Relaxed structures: SrAu2Al2

In SrAu2Al2, every Al atom was replaced by Zn or In. Each began in the structure of SrAu2Al2, and the atoms and the lattice relaxed within its symmetry.

SrAu2Al2 (P4/nmm), relaxed in r2SCAN (our DFT code):
{"group": "P4/nmm", "origin": 2, "cell": {"a": 4.487, "c": 10.551}, "sites": [["Al", "2b", 0.25, 0.75, 0.5], ["Al", "2c", 0.25, 0.25, 0.1247], ["Au", "2a", 0.25, 0.75, 0], ["Au", "2c", 0.25, 0.25, 0.3709], ["Sr", "2c", 0.25, 0.25, 0.7513]]}

SrAu2Al2 (P4/nmm), relaxed in PBEsol (our DFT code):
{"group": "P4/nmm", "origin": 2, "cell": {"a": 4.455, "c": 10.494}, "sites": [["Al", "2b", 0.25, 0.75, 0.5], ["Al", "2c", 0.25, 0.25, 0.1257], ["Au", "2a", 0.25, 0.75, 0], ["Au", "2c", 0.25, 0.25, 0.3705], ["Sr", "2c", 0.25, 0.25, 0.7513]]}

SrAu2Al2 (P4/nmm), relaxed in WC (GPAW):
{"group": "P4/nmm", "origin": 2, "cell": {"a": 4.476, "c": 10.499}, "sites": [["Al", "2b", 0.25, 0.75, 0.5], ["Al", "2c", 0.25, 0.25, 0.1256], ["Au", "2a", 0.25, 0.75, 0], ["Au", "2c", 0.25, 0.25, 0.3706], ["Sr", "2c", 0.25, 0.25, 0.7516]]}

SrAu2Al2 (P4/nmm), relaxed in MS1 (VASP):
{"group": "P4/nmm", "origin": 2, "cell": {"a": 4.492, "c": 10.49}, "sites": [["Al", "2b", 0.25, 0.75, 0.5], ["Al", "2c", 0.25, 0.25, 0.1231], ["Au", "2a", 0.25, 0.75, 0], ["Au", "2c", 0.25, 0.25, 0.3715], ["Sr", "2c", 0.25, 0.25, 0.7521]]}

SrAu2Al2 (P4/nmm), relaxed in r2SCAN+SOC (our DFT code):
{"group": "P4/nmm", "origin": 2, "cell": {"a": 4.473, "c": 10.525}, "sites": [["Al", "2b", 0.25, 0.75, 0.5], ["Al", "2c", 0.25, 0.25, 0.1251], ["Au", "2a", 0.25, 0.75, 0], ["Au", "2c", 0.25, 0.25, 0.371], ["Sr", "2c", 0.25, 0.25, 0.7514]]}

SrAu2Al2 (P4/nmm), relaxed in HSE12s (our DFT code):
{"group": "P4/nmm", "origin": 2, "cell": {"a": 4.496, "c": 10.589}, "sites": [["Al", "2b", 0.25, 0.75, 0.5], ["Al", "2c", 0.25, 0.25, 0.1242], ["Au", "2a", 0.25, 0.75, 0], ["Au", "2c", 0.25, 0.25, 0.3707], ["Sr", "2c", 0.25, 0.25, 0.7506]]}

SrAu2Al2 (P4/nmm), relaxed in HSE06 (our DFT code):
{"group": "P4/nmm", "origin": 2, "cell": {"a": 4.495, "c": 10.584}, "sites": [["Al", "2b", 0.25, 0.75, 0.5], ["Al", "2c", 0.25, 0.25, 0.1243], ["Au", "2a", 0.25, 0.75, 0], ["Au", "2c", 0.25, 0.25, 0.3708], ["Sr", "2c", 0.25, 0.25, 0.7505]]}

SrAu2Zn2 (P4/nmm), relaxed in r2SCAN+SOC (our DFT code):
{"group": "P4/nmm", "origin": 2, "cell": {"a": 4.535, "c": 10.248}, "sites": [["Au", "2a", 0.25, 0.75, 0], ["Au", "2c", 0.25, 0.25, 0.3734], ["Sr", "2c", 0.25, 0.25, 0.7527], ["Zn", "2b", 0.25, 0.75, 0.5], ["Zn", "2c", 0.25, 0.25, 0.1247]]}

SrAu2Zn2 (P4/nmm), relaxed in HSE06 (our DFT code):
{"group": "P4/nmm", "origin": 2, "cell": {"a": 4.559, "c": 10.514}, "sites": [["Au", "2a", 0.25, 0.75, 0], ["Au", "2c", 0.25, 0.25, 0.371], ["Sr", "2c", 0.25, 0.25, 0.7533], ["Zn", "2b", 0.25, 0.75, 0.5], ["Zn", "2c", 0.25, 0.25, 0.1258]]}

SrAu2In2 (P4/nmm), unstable to distortion according to a learned potential, relaxed in PBEsol (our DFT code):
{"group": "P4/nmm", "origin": 2, "cell": {"a": 4.674, "c": 11.164}, "sites": [["Au", "2a", 0.25, 0.75, 0], ["Au", "2c", 0.25, 0.25, 0.3661], ["In", "2b", 0.25, 0.75, 0.5], ["In", "2c", 0.25, 0.25, 0.1266], ["Sr", "2c", 0.25, 0.25, 0.7569]]}

SrAu2In2 (P4/nmm), unstable to distortion according to a learned potential, relaxed in WC (GPAW):
{"group": "P4/nmm", "origin": 2, "cell": {"a": 4.675, "c": 11.21}, "sites": [["Au", "2a", 0.25, 0.75, 0], ["Au", "2c", 0.25, 0.25, 0.3656], ["In", "2b", 0.25, 0.75, 0.5], ["In", "2c", 0.25, 0.25, 0.1268], ["Sr", "2c", 0.25, 0.25, 0.7568]]}

SrAu2In2 (P4/nmm), unstable to distortion according to a learned potential, relaxed in MS1 (VASP):
{"group": "P4/nmm", "origin": 2, "cell": {"a": 4.731, "c": 11.07}, "sites": [["Au", "2a", 0.25, 0.75, 0], ["Au", "2c", 0.25, 0.25, 0.3674], ["In", "2b", 0.25, 0.75, 0.5], ["In", "2c", 0.25, 0.25, 0.1232], ["Sr", "2c", 0.25, 0.25, 0.7574]]}

SrAu2In2 (P4/nmm), unstable to distortion according to a learned potential, relaxed in r2SCAN+SOC (our DFT code):
{"group": "P4/nmm", "origin": 2, "cell": {"a": 4.716, "c": 11.16}, "sites": [["Au", "2a", 0.25, 0.75, 0], ["Au", "2c", 0.25, 0.25, 0.3669], ["In", "2b", 0.25, 0.75, 0.5], ["In", "2c", 0.25, 0.25, 0.1255], ["Sr", "2c", 0.25, 0.25, 0.7572]]}

SrAu2In2 (P4/nmm), unstable to distortion according to a learned potential, relaxed in HSE12s (our DFT code):
{"group": "P4/nmm", "origin": 2, "cell": {"a": 4.736, "c": 11.272}, "sites": [["Au", "2a", 0.25, 0.75, 0], ["Au", "2c", 0.25, 0.25, 0.3659], ["In", "2b", 0.25, 0.75, 0.5], ["In", "2c", 0.25, 0.25, 0.125], ["Sr", "2c", 0.25, 0.25, 0.7564]]}

SrAu2In2 (P4/nmm), unstable to distortion according to a learned potential, relaxed in HSE06 (our DFT code):
{"group": "P4/nmm", "origin": 2, "cell": {"a": 4.736, "c": 11.259}, "sites": [["Au", "2a", 0.25, 0.75, 0], ["Au", "2c", 0.25, 0.25, 0.3661], ["In", "2b", 0.25, 0.75, 0.5], ["In", "2c", 0.25, 0.25, 0.125], ["Sr", "2c", 0.25, 0.25, 0.7564]]}

SrAu2Zn2 (P4/nmm), held on the lattice of SrAu2Al2, relaxed in r2SCAN (our DFT code):
{"group": "P4/nmm", "origin": 2, "cell": {"a": 4.487, "c": 10.551}, "sites": [["Au", "2a", 0.25, 0.75, 0], ["Au", "2c", 0.25, 0.25, 0.3702], ["Sr", "2c", 0.25, 0.25, 0.7525], ["Zn", "2b", 0.25, 0.75, 0.5], ["Zn", "2c", 0.25, 0.25, 0.1272]]}

SrAu2Zn2 (P4/nmm), held on the lattice of SrAu2Al2, relaxed in PBEsol (our DFT code):
{"group": "P4/nmm", "origin": 2, "cell": {"a": 4.455, "c": 10.494}, "sites": [["Au", "2a", 0.25, 0.75, 0], ["Au", "2c", 0.25, 0.25, 0.3701], ["Sr", "2c", 0.25, 0.25, 0.7527], ["Zn", "2b", 0.25, 0.75, 0.5], ["Zn", "2c", 0.25, 0.25, 0.1277]]}

SrAu2Zn2 (P4/nmm), held on the lattice of SrAu2Al2, relaxed in r2SCAN+SOC (our DFT code):
{"group": "P4/nmm", "origin": 2, "cell": {"a": 4.473, "c": 10.525}, "sites": [["Au", "2a", 0.25, 0.75, 0], ["Au", "2c", 0.25, 0.25, 0.3701], ["Sr", "2c", 0.25, 0.25, 0.7529], ["Zn", "2b", 0.25, 0.75, 0.5], ["Zn", "2c", 0.25, 0.25, 0.1267]]}

SrAu2Zn2 (P4/nmm), held on the lattice of SrAu2Al2, relaxed in HSE06 (our DFT code):
{"group": "P4/nmm", "origin": 2, "cell": {"a": 4.496, "c": 10.584}, "sites": [["Au", "2a", 0.25, 0.75, 0], ["Au", "2c", 0.25, 0.25, 0.3694], ["Sr", "2c", 0.25, 0.25, 0.7527], ["Zn", "2b", 0.25, 0.75, 0.5], ["Zn", "2c", 0.25, 0.25, 0.1274]]}
